Relaxed structures: Na2LiBi3S6

In Na2LiBi3S6, every Bi atom was replaced by Sc, As or Sb. Each began in the structure of Na2LiBi3S6, and the atoms and the lattice relaxed within its symmetry.

Na2LiBi3S6 (P2/m), unstable to distortion according to a learned potential, relaxed in PBEsol (SIESTA):
{"group": "P2/m", "cell": {"a": 6.813, "b": 4.029, "c": 9.75, "beta": 91.98}, "sites": [["Bi", "1e", 0.5, 0.5, 0], ["Bi", "2n", 0.1664, 0.5, 0.3327], ["Li", "1a", 0, 0, 0], ["Na", "2m", 0.3337, 0, 0.6739], ["S", "1c", 0, 0, 0.5], ["S", "1h", 0.5, 0.5, 0.5], ["S", "2m", 0.3172, 0, 0.1585], ["S", "2n", 0.1552, 0.5, 0.8456]]}

Na2LiSc3S6 (P2/m), relaxed in PBEsol (SIESTA):
{"group": "P2/m", "cell": {"a": 6.325, "b": 3.747, "c": 9.068, "beta": 92.17}, "sites": [["Li", "1a", 0, 0, 0], ["Na", "2m", 0.3337, 0, 0.674], ["S", "1c", 0, 0, 0.5], ["S", "1h", 0.5, 0.5, 0.5], ["S", "2m", 0.321, 0, 0.16], ["S", "2n", 0.1566, 0.5, 0.8445], ["Sc", "1e", 0.5, 0.5, 0], ["Sc", "2n", 0.1665, 0.5, 0.3322]]}

Na2LiAs3S6 (P2/m), unstable to distortion according to a learned potential, relaxed in PBEsol (SIESTA):
{"group": "P2/m", "cell": {"a": 6.366, "b": 3.721, "c": 9.124, "beta": 92.25}, "sites": [["As", "1e", 0.5, 0.5, 0], ["As", "2n", 0.1687, 0.5, 0.3341], ["Li", "1a", 0, 0, 0], ["Na", "2m", 0.3339, 0, 0.6777], ["S", "1c", 0, 0, 0.5], ["S", "1h", 0.5, 0.5, 0.5], ["S", "2m", 0.3143, 0, 0.1588], ["S", "2n", 0.154, 0.5, 0.8492]]}

Na2LiSb3S6 (P2/m), unstable to distortion according to a learned potential, relaxed in PBEsol (SIESTA):
{"group": "P2/m", "cell": {"a": 6.665, "b": 3.909, "c": 9.568, "beta": 92.6}, "sites": [["Li", "1a", 0, 0, 0], ["Na", "2m", 0.334, 0, 0.6744], ["S", "1c", 0, 0, 0.5], ["S", "1h", 0.5, 0.5, 0.5], ["S", "2m", 0.3185, 0, 0.1592], ["S", "2n", 0.155, 0.5, 0.8459], ["Sb", "1e", 0.5, 0.5, 0], ["Sb", "2n", 0.1664, 0.5, 0.3327]]}
